Computed properties of Pb4ZnSe5 (Immm)

This crystal was derived from Pb4SnSe5 (Immm) by replacing Sn by Zn.

Method
The geometry is from HSE06 (VASP, 450 eV cutoff) under symmetry constraints. Values from r2SCAN (VASP) and the machine-learned potential PET-OMat-S follow a separate relaxation.

Computing times, on virtual CPUs of a shared Intel Xeon server
Method | k-points | One run
HSE06 (VASP) | 3×3×3 | 7.5 min on 12 CPUs
r2SCAN (VASP) | 6×6×6 | 3.6 min on 6 CPUs
SCAN0 (VASP) | 3×3×3 | 5.2 min on 16 CPUs
PET-OMat-S | n/a | under 1 s on 1 CPU
One run is the wall time to compute the 10-atom cell from scratch, at fixed geometry with those k-points, plus any analysis of its bands, orbitals and charges, which differs between methods. Semilocal runs correct the energies, forces and stresses of HSE06 (VASP) for a coarse k-mesh, and a single run's time leaves them out.

A machine-learned potential finds that this structure, once disturbed, distorts and gains at least 33 meV per atom. Spin-orbit coupling is left out of the properties listed below, though the crystal holds Pb. The HSE06 k-mesh is coarse, which can put its gap about 0.1 eV off.

Structure
The crystal is orthorhombic (Immm). Its primitive cell in POSCAR format:
Pb4ZnSe5
1.0
-4.1709 0 0
0 6.1136 0
2.0854 -3.0568 -10.7092
Se Zn Pb
5 1 4
Direct
0 0.5 0
0.4183 0.9183 0.8366
0.5817 0.0817 0.1634
0.2048 0.7048 0.4096
0.7952 0.2952 0.5904
0 0 0
0.8044 0.8044 0.6088
0.1956 0.1956 0.3912
0.5965 0.5965 0.193
0.4035 0.4035 0.807

Zn has 6 Se at 2.72 to 3.06 Å; Pb has 6 Se at 2.94 to 3.21 Å.

Properties
Property | HSE06 | r2SCAN | PET-OMat-S
Band gap (eV) | 0.60 | 0.37 | n/a
Formation energy (eV/atom) | −0.556 | −0.604 | −0.497
Volume per atom (Å³) | 27.31 | 27.39 | 27.91
Harmonic-mean electron mass (m_e) | n/a | 0.220 | n/a
Highest TO phonon at Γ (cm⁻¹) | n/a | n/a | 160

SCAN0 typically makes a semiconductor's gap 0.7 eV too wide. The hybrid SCAN0 in the program VASP disagrees on the band gap, giving 1.32 eV. PBEsol in the program VASP disagrees on the band gap, giving 0.00 eV.

Stability
At 0 K, PBEsol in the program VASP finds it unstable against strain.